Relaxed structures: SnSi5Ge6

Biaxial strain was applied to SnSi5Ge6 in the (0001) plane. Positive strain is tensile. Indices refer to the conventional cell of the ordered crystal (P3m1). The atoms and the rest of the lattice relaxed, so that the only stress is the imposed one.

SnSi5Ge6 (P3m1), -3% biaxial strain in the (0001) plane, relaxed in r2SCAN:
{"group": "P3m1", "cell": {"a": 3.853, "c": 19.981}, "sites": [["Ge", "1b", "1/3", "2/3", 0.5129], ["Ge", "1b", "1/3", "2/3", 0.9811], ["Ge", "1c", "2/3", "1/3", 0.0259], ["Ge", "1c", "2/3", "1/3", 0.3456], ["Ge", "1c", "2/3", "1/3", 0.4688], ["Ge", "1c", "2/3", "1/3", 0.7027], ["Si", "1b", "1/3", "2/3", 0.1857], ["Si", "1b", "1/3", "2/3", 0.3041], ["Si", "1b", "1/3", "2/3", 0.8605], ["Si", "1c", "2/3", "1/3", 0.1465], ["Si", "1c", "2/3", "1/3", 0.8218], ["Sn", "1b", "1/3", "2/3", 0.6444]]}

SnSi5Ge6 (P3m1), -3% biaxial strain in the (0001) plane, relaxed in PBEsol:
{"group": "P3m1", "cell": {"a": 3.847, "c": 20.005}, "sites": [["Ge", "1b", "1/3", "2/3", 0.5123], ["Ge", "1b", "1/3", "2/3", 0.9814], ["Ge", "1c", "2/3", "1/3", 0.0265], ["Ge", "1c", "2/3", "1/3", 0.3448], ["Ge", "1c", "2/3", "1/3", 0.4678], ["Ge", "1c", "2/3", "1/3", 0.7039], ["Si", "1b", "1/3", "2/3", 0.1856], ["Si", "1b", "1/3", "2/3", 0.3035], ["Si", "1b", "1/3", "2/3", 0.8612], ["Si", "1c", "2/3", "1/3", 0.1468], ["Si", "1c", "2/3", "1/3", 0.8228], ["Sn", "1b", "1/3", "2/3", 0.6434]]}

SnSi5Ge6 (P3m1), -1.5% biaxial strain in the (0001) plane, relaxed in r2SCAN:
{"group": "P3m1", "cell": {"a": 3.912, "c": 19.876}, "sites": [["Ge", "1b", "1/3", "2/3", 0.5126], ["Ge", "1b", "1/3", "2/3", 0.9815], ["Ge", "1c", "2/3", "1/3", 0.0255], ["Ge", "1c", "2/3", "1/3", 0.3452], ["Ge", "1c", "2/3", "1/3", 0.4694], ["Ge", "1c", "2/3", "1/3", 0.7019], ["Si", "1b", "1/3", "2/3", 0.1853], ["Si", "1b", "1/3", "2/3", 0.3046], ["Si", "1b", "1/3", "2/3", 0.8599], ["Si", "1c", "2/3", "1/3", 0.147], ["Si", "1c", "2/3", "1/3", 0.822], ["Sn", "1b", "1/3", "2/3", 0.6451]]}

SnSi5Ge6 (P3m1), -1.5% biaxial strain in the (0001) plane, relaxed in PBEsol:
{"group": "P3m1", "cell": {"a": 3.907, "c": 19.878}, "sites": [["Ge", "1b", "1/3", "2/3", 0.5122], ["Ge", "1b", "1/3", "2/3", 0.9817], ["Ge", "1c", "2/3", "1/3", 0.0259], ["Ge", "1c", "2/3", "1/3", 0.3445], ["Ge", "1c", "2/3", "1/3", 0.4686], ["Ge", "1c", "2/3", "1/3", 0.7029], ["Si", "1b", "1/3", "2/3", 0.1852], ["Si", "1b", "1/3", "2/3", 0.3041], ["Si", "1b", "1/3", "2/3", 0.8604], ["Si", "1c", "2/3", "1/3", 0.1473], ["Si", "1c", "2/3", "1/3", 0.8228], ["Sn", "1b", "1/3", "2/3", 0.6444]]}

SnSi5Ge6 (P3m1), +1.5% biaxial strain in the (0001) plane, relaxed in r2SCAN:
{"group": "P3m1", "cell": {"a": 4.031, "c": 19.678}, "sites": [["Ge", "1b", "1/3", "2/3", 0.5121], ["Ge", "1b", "1/3", "2/3", 0.9822], ["Ge", "1c", "2/3", "1/3", 0.0245], ["Ge", "1c", "2/3", "1/3", 0.3447], ["Ge", "1c", "2/3", "1/3", 0.4706], ["Ge", "1c", "2/3", "1/3", 0.7002], ["Si", "1b", "1/3", "2/3", 0.1847], ["Si", "1b", "1/3", "2/3", 0.3056], ["Si", "1b", "1/3", "2/3", 0.859], ["Si", "1c", "2/3", "1/3", 0.1476], ["Si", "1c", "2/3", "1/3", 0.8223], ["Sn", "1b", "1/3", "2/3", 0.6465]]}

SnSi5Ge6 (P3m1), +1.5% biaxial strain in the (0001) plane, relaxed in PBEsol:
{"group": "P3m1", "cell": {"a": 4.026, "c": 19.616}, "sites": [["Ge", "1b", "1/3", "2/3", 0.5118], ["Ge", "1b", "1/3", "2/3", 0.9824], ["Ge", "1c", "2/3", "1/3", 0.0245], ["Ge", "1c", "2/3", "1/3", 0.3443], ["Ge", "1c", "2/3", "1/3", 0.4704], ["Ge", "1c", "2/3", "1/3", 0.7005], ["Si", "1b", "1/3", "2/3", 0.1844], ["Si", "1b", "1/3", "2/3", 0.3055], ["Si", "1b", "1/3", "2/3", 0.859], ["Si", "1c", "2/3", "1/3", 0.1479], ["Si", "1c", "2/3", "1/3", 0.8229], ["Sn", "1b", "1/3", "2/3", 0.6463]]}

SnSi5Ge6 (P3m1), +3% biaxial strain in the (0001) plane, relaxed in r2SCAN:
{"group": "P3m1", "cell": {"a": 4.091, "c": 19.606}, "sites": [["Ge", "1b", "1/3", "2/3", 0.5118], ["Ge", "1b", "1/3", "2/3", 0.9825], ["Ge", "1c", "2/3", "1/3", 0.024], ["Ge", "1c", "2/3", "1/3", 0.3445], ["Ge", "1c", "2/3", "1/3", 0.4712], ["Ge", "1c", "2/3", "1/3", 0.6996], ["Si", "1b", "1/3", "2/3", 0.1845], ["Si", "1b", "1/3", "2/3", 0.306], ["Si", "1b", "1/3", "2/3", 0.8587], ["Si", "1c", "2/3", "1/3", 0.1478], ["Si", "1c", "2/3", "1/3", 0.8224], ["Sn", "1b", "1/3", "2/3", 0.647]]}

SnSi5Ge6 (P3m1), +3% biaxial strain in the (0001) plane, relaxed in PBEsol:
{"group": "P3m1", "cell": {"a": 4.085, "c": 19.535}, "sites": [["Ge", "1b", "1/3", "2/3", 0.5116], ["Ge", "1b", "1/3", "2/3", 0.9827], ["Ge", "1c", "2/3", "1/3", 0.024], ["Ge", "1c", "2/3", "1/3", 0.3441], ["Ge", "1c", "2/3", "1/3", 0.471], ["Ge", "1c", "2/3", "1/3", 0.6998], ["Si", "1b", "1/3", "2/3", 0.1842], ["Si", "1b", "1/3", "2/3", 0.3059], ["Si", "1b", "1/3", "2/3", 0.8586], ["Si", "1c", "2/3", "1/3", 0.1482], ["Si", "1c", "2/3", "1/3", 0.823], ["Sn", "1b", "1/3", "2/3", 0.647]]}

SnSi5Ge6 (P3m1), +3% biaxial strain in the (0001) plane, other dimensions held, relaxed in r2SCAN:
{"group": "P3m1", "cell": {"a": 4.091, "c": 19.753}, "sites": [["Ge", "1b", "1/3", "2/3", 0.5119], ["Ge", "1b", "1/3", "2/3", 0.9824], ["Ge", "1c", "2/3", "1/3", 0.0242], ["Ge", "1c", "2/3", "1/3", 0.3446], ["Ge", "1c", "2/3", "1/3", 0.471], ["Ge", "1c", "2/3", "1/3", 0.6998], ["Si", "1b", "1/3", "2/3", 0.1846], ["Si", "1b", "1/3", "2/3", 0.3057], ["Si", "1b", "1/3", "2/3", 0.8589], ["Si", "1c", "2/3", "1/3", 0.1477], ["Si", "1c", "2/3", "1/3", 0.8223], ["Sn", "1b", "1/3", "2/3", 0.6469]]}

SnSi5Ge6 (P3m1), +3% biaxial strain in the (0001) plane, other dimensions held, relaxed in PBEsol:
{"group": "P3m1", "cell": {"a": 4.085, "c": 19.723}, "sites": [["Ge", "1b", "1/3", "2/3", 0.5118], ["Ge", "1b", "1/3", "2/3", 0.9826], ["Ge", "1c", "2/3", "1/3", 0.0242], ["Ge", "1c", "2/3", "1/3", 0.3442], ["Ge", "1c", "2/3", "1/3", 0.4708], ["Ge", "1c", "2/3", "1/3", 0.7], ["Si", "1b", "1/3", "2/3", 0.1844], ["Si", "1b", "1/3", "2/3", 0.3056], ["Si", "1b", "1/3", "2/3", 0.8588], ["Si", "1c", "2/3", "1/3", 0.148], ["Si", "1c", "2/3", "1/3", 0.8228], ["Sn", "1b", "1/3", "2/3", 0.6469]]}
